Relaxed structures: TaSe2

Biaxial strain was applied to TaSe2 in the (0001) plane. Positive strain is tensile. The atoms and the rest of the lattice relaxed, so that the only stress is the imposed one.

TaSe2 (R3m), -1% biaxial strain in the (0001) plane, relaxed in r2SCAN+D3(BJ):
{"group": "R3m", "cell": {"a": 3.431, "c": 38.019}, "sites": [["Se", "3a", 0, 0, 0.2899], ["Se", "3a", 0, 0, 0.4561], ["Se", "3a", 0, 0, 0.5435], ["Se", "3a", 0, 0, 0.7102], ["Ta", "3a", 0, 0, 0.0001], ["Ta", "3a", 0, 0, 0.1664]]}

TaSe2 (R3m), -1% biaxial strain in the (0001) plane, relaxed in rVV10:
{"group": "R3m", "cell": {"a": 3.48, "c": 38.37}, "sites": [["Se", "3a", 0, 0, 0.2892], ["Se", "3a", 0, 0, 0.4561], ["Se", "3a", 0, 0, 0.5444], ["Se", "3a", 0, 0, 0.7106], ["Ta", "3a", 0, 0, 0.8337], ["Ta", "3a", 0, 0, 0.9998]]}

TaSe2 (R3m), -1% biaxial strain in the (0001) plane, relaxed in r2SCAN+rVV10:
{"group": "R3m", "cell": {"a": 3.435, "c": 38.172}, "sites": [["Se", "3a", 0, 0, 0.2901], ["Se", "3a", 0, 0, 0.4562], ["Se", "3a", 0, 0, 0.5433], ["Se", "3a", 0, 0, 0.7101], ["Ta", "3a", 0, 0, 0.0001], ["Ta", "3a", 0, 0, 0.1664]]}

TaSe2 (R3m), -0.5% biaxial strain in the (0001) plane, relaxed in r2SCAN+D3(BJ):
{"group": "R3m", "cell": {"a": 3.449, "c": 37.941}, "sites": [["Se", "3a", 0, 0, 0.2899], ["Se", "3a", 0, 0, 0.4566], ["Se", "3a", 0, 0, 0.5439], ["Se", "3a", 0, 0, 0.7099], ["Ta", "3a", 0, 0, 0.8336], ["Ta", "3a", 0, 0, 0.9999]]}

TaSe2 (R3m), -0.5% biaxial strain in the (0001) plane, relaxed in rVV10:
{"group": "R3m", "cell": {"a": 3.497, "c": 38.263}, "sites": [["Se", "3a", 0, 0, 0.2893], ["Se", "3a", 0, 0, 0.4562], ["Se", "3a", 0, 0, 0.5444], ["Se", "3a", 0, 0, 0.7105], ["Ta", "3a", 0, 0, 0.8337], ["Ta", "3a", 0, 0, 0.9998]]}

TaSe2 (R3m), -0.5% biaxial strain in the (0001) plane, relaxed in r2SCAN+rVV10:
{"group": "R3m", "cell": {"a": 3.452, "c": 38.086}, "sites": [["Se", "3a", 0, 0, 0.29], ["Se", "3a", 0, 0, 0.4568], ["Se", "3a", 0, 0, 0.5437], ["Se", "3a", 0, 0, 0.7098], ["Ta", "3a", 0, 0, 0.8337], ["Ta", "3a", 0, 0, 0.9999]]}

TaSe2 (R3m), +0.5% biaxial strain in the (0001) plane, relaxed in r2SCAN+D3(BJ):
{"group": "R3m", "cell": {"a": 3.483, "c": 37.787}, "sites": [["Se", "3a", 0, 0, 0.29], ["Se", "3a", 0, 0, 0.4568], ["Se", "3a", 0, 0, 0.5438], ["Se", "3a", 0, 0, 0.7097], ["Ta", "3a", 0, 0, 0.8337], ["Ta", "3a", 0, 0, 0.9999]]}

TaSe2 (R3m), +0.5% biaxial strain in the (0001) plane, relaxed in rVV10:
{"group": "R3m", "cell": {"a": 3.533, "c": 38.061}, "sites": [["Se", "3a", 0, 0, 0.2894], ["Se", "3a", 0, 0, 0.4563], ["Se", "3a", 0, 0, 0.5444], ["Se", "3a", 0, 0, 0.7103], ["Ta", "3a", 0, 0, 0.8337], ["Ta", "3a", 0, 0, 0.9998]]}

TaSe2 (R3m), +0.5% biaxial strain in the (0001) plane, relaxed in r2SCAN+rVV10:
{"group": "R3m", "cell": {"a": 3.487, "c": 37.918}, "sites": [["Se", "3a", 0, 0, 0.2901], ["Se", "3a", 0, 0, 0.4569], ["Se", "3a", 0, 0, 0.5437], ["Se", "3a", 0, 0, 0.7096], ["Ta", "3a", 0, 0, 0.8337], ["Ta", "3a", 0, 0, 0.9998]]}

TaSe2 (R3m), +1% biaxial strain in the (0001) plane, relaxed in r2SCAN+D3(BJ):
{"group": "R3m", "cell": {"a": 3.501, "c": 37.711}, "sites": [["Se", "3a", 0, 0, 0.2901], ["Se", "3a", 0, 0, 0.4568], ["Se", "3a", 0, 0, 0.5437], ["Se", "3a", 0, 0, 0.7096], ["Ta", "3a", 0, 0, 0.8337], ["Ta", "3a", 0, 0, 0.9998]]}

TaSe2 (R3m), +1% biaxial strain in the (0001) plane, relaxed in rVV10:
{"group": "R3m", "cell": {"a": 3.55, "c": 37.964}, "sites": [["Se", "3a", 0, 0, 0.2898], ["Se", "3a", 0, 0, 0.4557], ["Se", "3a", 0, 0, 0.5437], ["Se", "3a", 0, 0, 0.7105], ["Ta", "3a", 0, 0, 0.0002], ["Ta", "3a", 0, 0, 0.1662]]}

TaSe2 (R3m), +1% biaxial strain in the (0001) plane, relaxed in r2SCAN+rVV10:
{"group": "R3m", "cell": {"a": 3.504, "c": 37.834}, "sites": [["Se", "3a", 0, 0, 0.2905], ["Se", "3a", 0, 0, 0.4564], ["Se", "3a", 0, 0, 0.543], ["Se", "3a", 0, 0, 0.7098], ["Ta", "3a", 0, 0, 0.0002], ["Ta", "3a", 0, 0, 0.1663]]}

TaSe2 (R3m), +1% biaxial strain in the (0001) plane, other dimensions held, relaxed in r2SCAN+D3(BJ):
{"group": "R3m", "cell": {"a": 3.501, "c": 37.873}, "sites": [["Se", "3a", 0, 0, 0.2903], ["Se", "3a", 0, 0, 0.457], ["Se", "3a", 0, 0, 0.5435], ["Se", "3a", 0, 0, 0.7095], ["Ta", "3a", 0, 0, 0.8337], ["Ta", "3a", 0, 0, 0.9999]]}

TaSe2 (R3m), +1% biaxial strain in the (0001) plane, other dimensions held, relaxed in rVV10:
{"group": "R3m", "cell": {"a": 3.55, "c": 38.167}, "sites": [["Se", "3a", 0, 0, 0.29], ["Se", "3a", 0, 0, 0.4559], ["Se", "3a", 0, 0, 0.5435], ["Se", "3a", 0, 0, 0.7103], ["Ta", "3a", 0, 0, 0.0002], ["Ta", "3a", 0, 0, 0.1663]]}

TaSe2 (R3m), +1% biaxial strain in the (0001) plane, other dimensions held, relaxed in r2SCAN+rVV10:
{"group": "R3m", "cell": {"a": 3.504, "c": 38.001}, "sites": [["Se", "3a", 0, 0, 0.2907], ["Se", "3a", 0, 0, 0.4565], ["Se", "3a", 0, 0, 0.5429], ["Se", "3a", 0, 0, 0.7096], ["Ta", "3a", 0, 0, 0.0002], ["Ta", "3a", 0, 0, 0.1663]]}
